Relaxed structures: TiHfTaSe6

One point defect at a time was put into TiHfTaSe6: Se vacancy (site 2 of 6); Se vacancy (site 3 of 6). The perfect cell has 36 atoms. Its lattice was held, and the atoms relaxed.

A neutral Se vacancy (site 2 of 6) in TiHfTaSe6 (P3m1), 36-atom cell, relaxed in r2SCAN+D3(BJ):
{"group": "P3m1", "cell": {"a": 7.19, "c": 18.47}, "sites": [["Hf", "1b", "1/3", "2/3", 0.9972], ["Hf", "3d", 0.3285, 0.1642, 0.9971], ["Se", "1a", 0, 0, 0.4224], ["Se", "1a", 0, 0, 0.7469], ["Se", "1c", "2/3", "1/3", 0.2508], ["Se", "1c", "2/3", "1/3", 0.5848], ["Se", "1c", "2/3", "1/3", 0.9109], ["Se", "3d", 0.0009, 0.5005, 0.422], ["Se", "3d", 0.1659, 0.3317, 0.2502], ["Se", "3d", 0.1667, 0.3334, 0.5847], ["Se", "3d", 0.1673, 0.3346, 0.9099], ["Se", "3d", 0.5, 0, 0.747], ["Se", "3d", 0.5012, 0.0024, 0.0858], ["Ta", "1b", "1/3", "2/3", 0.3355], ["Ta", "3d", 0.3335, 0.1668, 0.3367], ["Ti", "1b", "1/3", "2/3", 0.6661], ["Ti", "3d", 0.3331, 0.1666, 0.6658]]}

A neutral Se vacancy (site 2 of 6) in TiHfTaSe6 (P3m1), 36-atom cell, relaxed in rVV10:
{"group": "P3m1", "cell": {"a": 7.278, "c": 18.565}, "sites": [["Hf", "1b", "1/3", "2/3", 0.9987], ["Hf", "3d", 0.3296, 0.1648, 0.9974], ["Se", "1a", 0, 0, 0.4233], ["Se", "1a", 0, 0, 0.7483], ["Se", "1c", "2/3", "1/3", 0.2489], ["Se", "1c", "2/3", "1/3", 0.5837], ["Se", "1c", "2/3", "1/3", 0.9105], ["Se", "3d", 0.0012, 0.5006, 0.4228], ["Se", "3d", 0.1656, 0.3312, 0.2481], ["Se", "3d", 0.1668, 0.3335, 0.5837], ["Se", "3d", 0.1669, 0.3339, 0.9092], ["Se", "3d", 0.5, 0.0001, 0.7485], ["Se", "3d", 0.5013, 0.0027, 0.0876], ["Ta", "1b", "1/3", "2/3", 0.3346], ["Ta", "3d", 0.3337, 0.1668, 0.3361], ["Ti", "1b", "1/3", "2/3", 0.6663], ["Ti", "3d", 0.333, 0.1665, 0.6659]]}

A neutral Se vacancy (site 3 of 6) in TiHfTaSe6 (P3m1), 36-atom cell, relaxed in r2SCAN+D3(BJ):
{"group": "P3m1", "cell": {"a": 7.19, "c": 18.47}, "sites": [["Hf", "1c", "2/3", "1/3", 0], ["Hf", "3d", 0.1666, 0.3332, 0.9986], ["Se", "1a", 0, 0, 0.2504], ["Se", "1a", 0, 0, 0.9107], ["Se", "1b", "1/3", "2/3", 0.0865], ["Se", "1b", "1/3", "2/3", 0.4218], ["Se", "1b", "1/3", "2/3", 0.7624], ["Se", "3d", 0.0046, 0.5023, 0.5822], ["Se", "3d", 0.3232, 0.1616, 0.7374], ["Se", "3d", 0.3321, 0.166, 0.4223], ["Se", "3d", 0.3324, 0.1662, 0.087], ["Se", "3d", 0.5004, 0.0008, 0.2506], ["Se", "3d", 0.5009, 0.0017, 0.9113], ["Ta", "1c", "2/3", "1/3", 0.3371], ["Ta", "3d", 0.1669, 0.3339, 0.336], ["Ti", "1c", "2/3", "1/3", 0.6606], ["Ti", "3d", 0.1892, 0.3784, 0.6704]]}

A neutral Se vacancy (site 3 of 6) in TiHfTaSe6 (P3m1), 36-atom cell, relaxed in rVV10:
{"group": "P3m1", "cell": {"a": 7.278, "c": 18.565}, "sites": [["Hf", "1c", "2/3", "1/3", 0.9996], ["Hf", "3d", 0.1666, 0.3332, 0.9983], ["Se", "1a", 0, 0, 0.2489], ["Se", "1a", 0, 0, 0.9091], ["Se", "1b", "1/3", "2/3", 0.0875], ["Se", "1b", "1/3", "2/3", 0.4231], ["Se", "1b", "1/3", "2/3", 0.7595], ["Se", "3d", 0.0049, 0.5024, 0.5818], ["Se", "3d", 0.3245, 0.1622, 0.7404], ["Se", "3d", 0.3317, 0.1658, 0.4237], ["Se", "3d", 0.3326, 0.1663, 0.0879], ["Se", "3d", 0.5005, 0.0009, 0.2491], ["Se", "3d", 0.5008, 0.0016, 0.9096], ["Ta", "1c", "2/3", "1/3", 0.3373], ["Ta", "3d", 0.167, 0.334, 0.3359], ["Ti", "1c", "2/3", "1/3", 0.6617], ["Ti", "3d", 0.185, 0.3701, 0.6701]]}
